Crystal record: In7As3Sb4 (R3)

In7As3Sb4 was derived from Ga7As3Sb4 (R3; itself made from GaSb by substitution) by replacing Ga by In.

How was it computed?
We optimised the atoms and lattice with plane-wave r2SCAN in VASP, keeping the symmetry. We then ran the hybrid HSE06 (VASP) on the result. For comparison we relaxed it with PBEsol (VASP) and the machine-learned potential PET-MAD-S 1.6.

Computing times, on virtual CPUs of a shared AMD EPYC server
Method | k-points | One run
r2SCAN (VASP) | 4×4×4 | not given
r2SCAN (GPAW) | 4×4×4 | 7.8 min on 8 CPUs
PBEsol (VASP) | 4×4×4 | not given
mBJ (VASP) | 4×4×4 | not given
HSE06 (VASP) | 2×2×2 | not given
PET-MAD-S 1.6 | n/a | under 1 s on 1 CPU
One run is the wall time to compute the 14-atom cell from scratch, at fixed geometry with those k-points, plus any analysis of its bands, orbitals and charges, which differs between methods.

Spin-orbit coupling is left out of the properties listed below, though the crystal holds Sb.

Where are the atoms?
data_In7As3Sb4
_symmetry_space_group_name_H-M 'R3'
_symmetry_Int_Tables_number 146
_cell_length_a 11.902
_cell_length_b 11.902
_cell_length_c 11.025
_cell_angle_alpha 90
_cell_angle_beta 90
_cell_angle_gamma 120
loop_
_atom_site_label
_atom_site_fract_x
_atom_site_fract_y
_atom_site_fract_z
In1 0.4242 0.2954 0.135
In2 0.149 0.4383 0.1526
In3 0 0 0.1367
As1 0.0982 0.6221 0.2268
Sb1 0 0 0.8813
Sb2 0.2401 0.0491 0.2296

What is known of its stability?
At 0 K, PET-MAD-S 1.6 finds no imaginary vibration at the zone centre.

What does the calculation predict?
Property | r2SCAN | HSE06 | PBEsol | PET-MAD-S 1.6
Band gap (eV) | 0.00 | 0.25 | 0.00 | n/a
Formation energy (eV/atom) | −0.296 | n/a | −0.116 | −0.284
Volume per atom (Å³) | 32.20 | n/a | 31.76 | 31.96
Bulk modulus (GPa) | n/a | n/a | n/a | 48

It has no band gap in r2SCAN.